Relaxed structures: NbMo2CrN4

In NbMo2CrN4, one Cr atom in 4 was replaced by Mn, Fe or In. All runs used one cell of 32 atoms, in which the atoms and the lattice relaxed.

Mn substituting for Cr in NbMo2CrN4 (P-6m2), 1 in 4, relaxed in PBEsol (Quantum ESPRESSO) (doubtful):
{"group": "P-6m2", "cell": {"a": 5.64, "c": 11.061}, "sites": [["Cr", "3j", 0.0006, 0.5003, 0], ["Mn", "1a", 0, 0, 0], ["Mo", "2g", 0, 0, 0.2404], ["Mo", "6n", 0.5023, 0.0047, 0.2408], ["N", "2h", "1/3", "2/3", 0.3691], ["N", "2i", "2/3", "1/3", 0.11], ["N", "6n", 0.1674, 0.3348, 0.1118], ["N", "6n", 0.333, 0.1665, 0.3704], ["Nb", "1b", 0, 0, 0.5], ["Nb", "3k", 0.0004, 0.5002, 0.5]]}

Fe substituting for Cr in NbMo2CrN4 (P-6m2), 1 in 4, spin-polarized, relaxed in PBEsol (Quantum ESPRESSO):
{"group": "P-6m2", "cell": {"a": 5.661, "c": 11.065}, "sites": [["Cr", "3j", 0.0029, 0.5014, 0], ["Fe", "1a", 0, 0, 0], ["Mo", "2g", 0, 0, 0.2399], ["Mo", "6n", 0.5054, 0.0108, 0.2413], ["N", "2h", "1/3", "2/3", 0.3681], ["N", "2i", "2/3", "1/3", 0.109], ["N", "6n", 0.1698, 0.3395, 0.1161], ["N", "6n", 0.3334, 0.1667, 0.3716], ["Nb", "1b", 0, 0, 0.5], ["Nb", "3k", 0.001, 0.5005, 0.5]]}

In substituting for Cr in NbMo2CrN4 (P-6m2), 1 in 4, relaxed in PBEsol (Quantum ESPRESSO):
{"group": "Amm2", "cell": {"a": 11.15, "b": 5.706, "c": 9.895}, "sites": [["Cr", "2b", 0.5, 0, 0.5012], ["Cr", "4e", 0.5, 0.2488, 0.7502], ["In", "2b", 0.5, 0, 0.0023], ["Mo", "4c", 0.2534, 0, 0.9967], ["Mo", "4c", 0.2569, 0, 0.51], ["Mo", "8f", 0.2567, 0.2346, 0.7483], ["N", "4c", 0.1248, 0, 0.8329], ["N", "4c", 0.1318, 0, 0.3348], ["N", "4c", 0.3731, 0, 0.1744], ["N", "4c", 0.3919, 0, 0.6678], ["N", "8f", 0.1264, 0.2493, 0.5846], ["N", "8f", 0.3755, 0.2381, 0.4136], ["Nb", "2a", 0, 0, 0.001], ["Nb", "2a", 0, 0, 0.5002], ["Nb", "4d", 0, 0.2479, 0.2512]]}
